Relaxed structures: In4Al3P7

One point defect at a time was put into In4Al3P7: Al vacancy (site 2 of 3); In vacancy (site 4 of 4); O interstitial. The perfect cell has 42 atoms. Its lattice was held, and the atoms relaxed.

In4Al3P7 (R3m), relaxed in r2SCAN:
{"group": "R3m", "cell": {"a": 4.043, "c": 69.562}, "sites": [["Al", "3a", 0, 0, 0.2888], ["Al", "3a", 0, 0, 0.7111], ["Al", "3a", 0, 0, 0.9999], ["In", "3a", 0, 0, 0.1416], ["In", "3a", 0, 0, 0.4249], ["In", "3a", 0, 0, 0.5748], ["In", "3a", 0, 0, 0.8582], ["P", "3a", 0, 0, 0.105], ["P", "3a", 0, 0, 0.2549], ["P", "3a", 0, 0, 0.388], ["P", "3a", 0, 0, 0.5383], ["P", "3a", 0, 0, 0.677], ["P", "3a", 0, 0, 0.8216], ["P", "3a", 0, 0, 0.9657]]}

In4Al3P7 (R3m), relaxed in PBEsol:
{"group": "R3m", "cell": {"a": 4.031, "c": 69.257}, "sites": [["Al", "3a", 0, 0, 0.2887], ["Al", "3a", 0, 0, 0.7112], ["Al", "3a", 0, 0, 0], ["In", "3a", 0, 0, 0.1417], ["In", "3a", 0, 0, 0.4252], ["In", "3a", 0, 0, 0.575], ["In", "3a", 0, 0, 0.8584], ["P", "3a", 0, 0, 0.0342], ["P", "3a", 0, 0, 0.1783], ["P", "3a", 0, 0, 0.323], ["P", "3a", 0, 0, 0.4617], ["P", "3a", 0, 0, 0.6118], ["P", "3a", 0, 0, 0.7452], ["P", "3a", 0, 0, 0.8949]]}

In4Al3P7 (R3m), relaxed in r2SCAN+D4:
{"group": "R3m", "cell": {"a": 4.03, "c": 69.35}, "sites": [["Al", "3a", 0, 0, 0], ["Al", "3a", 0, 0, 0.2888], ["Al", "3a", 0, 0, 0.7111], ["In", "3a", 0, 0, 0.1417], ["In", "3a", 0, 0, 0.4251], ["In", "3a", 0, 0, 0.5751], ["In", "3a", 0, 0, 0.8584], ["P", "3a", 0, 0, 0.0342], ["P", "3a", 0, 0, 0.1783], ["P", "3a", 0, 0, 0.323], ["P", "3a", 0, 0, 0.4617], ["P", "3a", 0, 0, 0.6119], ["P", "3a", 0, 0, 0.745], ["P", "3a", 0, 0, 0.895]]}

A neutral In vacancy (site 4 of 4) in In4Al3P7 (R3m), 42-atom cell, spin-polarized, relaxed in r2SCAN:
41
Lattice="0 -7.0028 0 -6.0646 -3.5014 0 2.0215 -1.1671 -23.1874" pbc="T T T"
Al -2.02 -8.171 -23.152
Al -4.044 -4.669 -23.152
Al 0 -4.667 -23.152
P -4.044 -7.002 -22.425
P 0 -7.004 -22.424
P -2.02 -3.501 -22.424
Al -4.011 -7.021 -20.025
Al 0 -6.966 -20.025
Al -2.054 -3.52 -20.025
P 0 -2.334 -19.477
P -4.043 -9.337 -19.303
P -2.022 -5.836 -19.303
In -4.043 -9.336 -16.701
In -2.022 -5.837 -16.701
P -1.769 -8.316 -15.973
P -4.294 -4.813 -15.973
P -0.001 -4.379 -15.973
In -2.005 -8.18 -13.454
In -4.061 -4.678 -13.454
In 0 -4.648 -13.454
P -4.033 -7.009 -12.448
P 0 -6.99 -12.448
P -2.033 -3.507 -12.448
In -4.037 -7.007 -9.911
In 0 -6.995 -9.911
In -2.028 -3.505 -9.911
P 0 -2.334 -8.956
P -4.043 -9.337 -8.937
P -2.022 -5.836 -8.937
In -4.043 -9.337 -6.39
In -2.022 -5.836 -6.39
In 0 -2.334 -6.404
P -2.019 -8.171 -5.446
P -4.045 -4.67 -5.447
P 0 -4.666 -5.447
Al -2.02 -8.171 -3.077
Al -4.044 -4.669 -3.078
Al 0 -4.667 -3.078
P -4.043 -7.003 -2.353
P 0.001 -7.002 -2.353
P -2.022 -3.503 -2.353

A neutral In vacancy (site 4 of 4) in In4Al3P7 (R3m), 42-atom cell, spin-polarized, relaxed in PBEsol (doubtful):
41
Lattice="0 -6.9811 0 -6.0458 -3.4905 0 2.0153 -1.1635 -23.0856" pbc="T T T"
Al -2.013 -8.146 -23.015
Al -4.032 -4.655 -23.015
Al 0 -4.653 -23.015
P -4.035 -6.979 -22.301
P 0.001 -6.986 -22.3
P -2.011 -3.488 -22.3
Al -4.055 -6.967 -19.886
Al 0.001 -7.011 -19.886
Al -1.989 -3.476 -19.886
P -4.03 -9.309 -19.229
P -2.014 -5.818 -19.229
P 0.001 -2.328 -19.167
In -4.029 -9.307 -16.65
In -2.015 -5.819 -16.65
P -4.337 -4.831 -15.95
P 0 -4.301 -15.95
P -1.706 -8.323 -15.949
In -1.995 -8.156 -13.433
In -4.052 -4.666 -13.434
In 0 -4.63 -13.434
P -4.018 -6.988 -12.429
P 0 -6.966 -12.429
P -2.029 -3.498 -12.429
In -4.023 -6.986 -9.892
In -0.001 -6.97 -9.893
In -2.025 -3.495 -9.893
P -4.031 -9.307 -8.917
P -2.016 -5.817 -8.917
P -0.001 -2.326 -8.943
In -4.031 -9.308 -6.373
In -2.016 -5.818 -6.373
In -0.001 -2.326 -6.393
P -2.012 -8.146 -5.427
P -4.034 -4.656 -5.431
P 0 -4.65 -5.431
Al -4.032 -4.655 -3.053
Al 0 -4.652 -3.053
Al -2.014 -8.145 -3.049
P -4.032 -6.98 -2.331
P 0.002 -6.979 -2.331
P -2.016 -3.493 -2.331

A neutral In vacancy (site 4 of 4) in In4Al3P7 (R3m), 42-atom cell, spin-polarized, relaxed in r2SCAN+D4:
41
Lattice="0 -6.9802 0 -6.045 -3.4901 0 2.015 -1.1634 -23.1167" pbc="T T T"
Al -2.013 -8.144 -23.076
Al -4.031 -4.654 -23.076
Al 0 -4.653 -23.076
P -4.032 -6.979 -22.352
P 0 -6.983 -22.351
P -2.013 -3.489 -22.351
Al -4.001 -6.997 -19.958
Al 0 -6.947 -19.957
Al -2.044 -3.507 -19.957
P 0 -2.327 -19.394
P -4.03 -9.307 -19.244
P -2.015 -5.817 -19.244
In -4.03 -9.306 -16.651
In -2.015 -5.817 -16.651
P -1.749 -8.297 -15.935
P -4.296 -4.807 -15.935
P 0 -4.347 -15.935
In -1.996 -8.154 -13.422
In -4.049 -4.664 -13.423
In 0 -4.631 -13.423
P -4.018 -6.987 -12.416
P 0 -6.966 -12.416
P -2.028 -3.497 -12.416
In -4.023 -6.984 -9.885
In 0 -6.971 -9.886
In -2.023 -3.494 -9.886
P -4.03 -9.307 -8.911
P -2.015 -5.817 -8.911
P 0 -2.327 -8.932
In -4.03 -9.307 -6.371
In -2.015 -5.817 -6.371
In 0 -2.327 -6.387
P -2.012 -8.145 -5.426
P -4.033 -4.655 -5.428
P 0 -4.65 -5.428
Al -2.014 -8.144 -3.063
Al -4.031 -4.654 -3.064
Al 0 -4.652 -3.064
P -4.03 -6.98 -2.343
P 0.001 -6.979 -2.343
P -2.016 -3.492 -2.343

A neutral O interstitial in In4Al3P7 (R3m), 42-atom cell, relaxed in r2SCAN:
43
Lattice="0 -7.0028 0 -6.0646 -3.5014 0 2.0215 -1.1671 -23.1874" pbc="T T T"
P -0.125 -7.033 -22.479
P -2.144 -3.537 -22.479
P 1.878 -3.546 -22.511
Al 1.665 -3.669 -20.166
Al 0.007 -7.046 -20.105
Al -2.089 -3.417 -20.105
P -4.132 -9.42 -19.368
O -3.1 -6.421 -19.357
P -0.15 -2.313 -19.369
P -1.723 -5.625 -19.207
In -3.938 -9.233 -16.813
In 0.109 -2.238 -16.814
In -1.794 -5.666 -16.666
P -1.911 -8.058 -15.888
P -3.924 -4.571 -15.888
P 0.201 -4.514 -15.755
In -1.964 -8.1 -13.342
In -3.987 -4.596 -13.342
In 0.09 -4.578 -13.233
P -3.951 -6.911 -12.356
P 0.056 -6.943 -12.391
P -1.975 -3.426 -12.392
In 0.01 -6.965 -9.85
In -2.019 -3.454 -9.852
In -4.019 -6.95 -9.823
P -4.041 -9.295 -8.918
P -2.001 -5.785 -8.909
P 0.003 -2.296 -8.92
In -4.091 -9.327 -6.382
In -2.064 -5.822 -6.374
In -0.052 -2.325 -6.384
P -2.074 -8.16 -5.454
P -4.098 -4.662 -5.459
P -0.047 -4.658 -5.449
Al -2.105 -8.178 -3.101
Al -4.131 -4.681 -3.108
Al -0.081 -4.678 -3.098
P -4.13 -7.013 -2.383
P -0.087 -7.015 -2.384
P -2.116 -3.518 -2.404
Al -4.166 -7.041 -0.011
Al -0.129 -7.033 -0.012
Al -2.152 -3.538 -0.039

A neutral O interstitial in In4Al3P7 (R3m), 42-atom cell, relaxed in PBEsol:
43
Lattice="0 -6.9811 0 -6.0458 -3.4905 0 2.0153 -1.1635 -23.0856" pbc="T T T"
P -0.129 -7.014 -22.384
P -2.142 -3.528 -22.385
P 1.872 -3.535 -22.417
Al 1.644 -3.667 -20.076
Al -0.006 -7.034 -20.015
Al -2.098 -3.413 -20.015
P -4.132 -9.398 -19.275
P -0.162 -2.313 -19.276
O -3.11 -6.414 -19.228
P -1.725 -5.612 -19.112
In -3.916 -9.199 -16.737
In 0.118 -2.225 -16.737
In -1.77 -5.637 -16.582
P -1.896 -8.026 -15.819
P -3.902 -4.552 -15.819
P 0.218 -4.489 -15.676
In -1.955 -8.073 -13.286
In -3.972 -4.58 -13.287
In 0.095 -4.561 -13.165
P -3.931 -6.885 -12.3
P 0.059 -6.921 -12.339
P -1.968 -3.412 -12.34
In -4.003 -6.926 -9.779
In 0.011 -6.944 -9.811
In -2.012 -3.441 -9.812
P -4.027 -9.265 -8.884
P -1.991 -5.765 -8.873
P 0.004 -2.288 -8.886
In -4.077 -9.298 -6.359
In -2.056 -5.803 -6.351
In -0.051 -2.317 -6.362
P -2.066 -8.134 -5.439
P -4.083 -4.647 -5.445
P -0.045 -4.642 -5.433
Al -2.099 -8.153 -3.088
Al -4.119 -4.666 -3.096
Al -0.081 -4.664 -3.085
P -4.117 -6.991 -2.38
P -0.087 -6.994 -2.381
P -2.11 -3.507 -2.4
Al -4.156 -7.022 -0.011
Al -0.133 -7.012 -0.012
Al -2.149 -3.529 -0.037

A neutral O interstitial in In4Al3P7 (R3m), 42-atom cell, relaxed in r2SCAN+D4:
43
Lattice="0 -6.9802 0 -6.045 -3.4901 0 2.015 -1.1634 -23.1167" pbc="T T T"
P -0.125 -7.011 -22.413
P -2.137 -3.525 -22.413
P 1.875 -3.533 -22.44
Al 1.654 -3.66 -20.102
Al -0.002 -7.029 -20.047
Al -2.091 -3.41 -20.047
P -4.127 -9.395 -19.312
O -3.103 -6.406 -19.268
P -0.158 -2.309 -19.312
P -1.722 -5.61 -19.148
In -3.919 -9.198 -16.768
In 0.116 -2.228 -16.768
In -1.778 -5.641 -16.614
P -1.898 -8.029 -15.844
P -3.905 -4.552 -15.844
P 0.211 -4.493 -15.704
In -1.956 -8.073 -13.307
In -3.973 -4.581 -13.307
In 0.093 -4.562 -13.19
P 0.057 -6.921 -12.355
P -1.968 -3.413 -12.356
P -3.934 -6.886 -12.318
In -4.005 -6.927 -9.793
In 0.009 -6.944 -9.823
In -2.013 -3.443 -9.824
P -4.028 -9.265 -8.891
P -1.994 -5.766 -8.881
P 0.002 -2.289 -8.893
In -4.079 -9.298 -6.363
In -2.058 -5.804 -6.355
In -0.052 -2.318 -6.365
P -2.068 -8.135 -5.436
P -4.085 -4.648 -5.441
P -0.047 -4.643 -5.431
Al -2.099 -8.152 -3.089
Al -4.118 -4.665 -3.096
Al -0.081 -4.664 -3.086
P -4.116 -6.99 -2.376
P -0.086 -6.993 -2.377
P -2.109 -3.506 -2.396
Al -4.152 -7.018 -0.01
Al -0.128 -7.01 -0.011
Al -2.144 -3.526 -0.037
